CsRbI2Cl12 (R-3m)

CsRbI2Cl12 was modelled from CsICl6 (R-3m) by replacing 50% of the Cs by Rb in an ordered pattern.

Method
Structure relaxed by HSE06 in the program VASP. Relaxed separately: r2SCAN (VASP).

Computing times, on virtual CPUs of a shared Intel Xeon server
Method | k-points | One run
HSE06 (VASP) | 2×2×2 | 6.7 min on 4 CPUs
r2SCAN (VASP) | 3×3×3 | 4.4 min on 2 CPUs
TASK (VASP) | 3×3×3 | 8.7 min on 2 CPUs
SCAN (VASP) | 3×3×3 | 3.1 min on 6 CPUs
DD-RSH-CAM (VASP) | 2×2×2 | 5 min on 6 CPUs
One run is the wall time to compute the 16-atom cell from scratch, at fixed geometry with those k-points, plus any analysis of its bands, orbitals and charges, which differs between methods. One run of DD-RSH-CAM (VASP) leaves out the run for its permittivity. Semilocal runs correct the energies, forces and stresses of HSE06 (VASP) for a coarse k-mesh, and a single run's time leaves them out.

Spin-orbit coupling is left out of the properties listed below, though the crystal holds I. The formation energy's elemental references include the I2 molecule. Optical values are for the mean permittivity over polarisations, from direct transitions, broadened by 0.1 eV or more, and lack excitons, local fields and phonons. They have a k-mesh of their own (4×4×4), which can leave them a few per cent off. For HSE06 they come from its own bands, often on a coarser mesh. The onset of absorption is not the band gap. In tests on known crystals, it was typically 23% too low in PBEsol and 8% too low in r2SCAN, but 9% too high with the hybrid HSE06. The HSE06 k-mesh is coarse, which can put its gap about 0.1 eV off.

Structure
The crystal is trigonal (R-3m). Its primitive cell in POSCAR format:
CsRbI2Cl12
1.0
5.1606 -2.9794 5.9256
-5.1606 -2.9794 5.9256
0 -5.9589 -5.9256
Cl I Rb Cs
12 2 1 1
Direct
0.5476 0.2132 0.7868
0.0625 0.7276 0.2724
0.9375 0.2724 0.7276
0.4524 0.7868 0.2132
0.2132 0.2132 0.4524
0.7276 0.7276 0.9375
0.2724 0.2724 0.0625
0.7868 0.7868 0.5476
0.2132 0.5476 0.7868
0.7276 0.0625 0.2724
0.2724 0.9375 0.7276
0.7868 0.4524 0.2132
0.2433 0.2433 0.7567
0.7567 0.7567 0.2433
0 0 0
0.5 0.5 0.5

Properties
Property | HSE06 | r2SCAN
Band gap (eV) | 2.98 | 2.25
Formation energy (eV/atom) | −0.613 | −0.793
Volume per atom (Å³) | 34.17 | 31.63
Onset of strong absorption (10 per μm), in eV | 3.09 | 2.48

In HSE06 the gap is direct in this ordered cell; the valence edge is mainly Cl p; the conduction edge is mainly I p and Cl p. LDA in the program GPAW disagrees on the volume per atom, giving 27.28 Å³. The hybrid DD-RSH-CAM in the program VASP disagrees on the onset of strong absorption (10 per μm), giving 4.22 eV.

Stability
At 0 K, PBEsol in the program VASP finds a vibration that is very soft or unstable.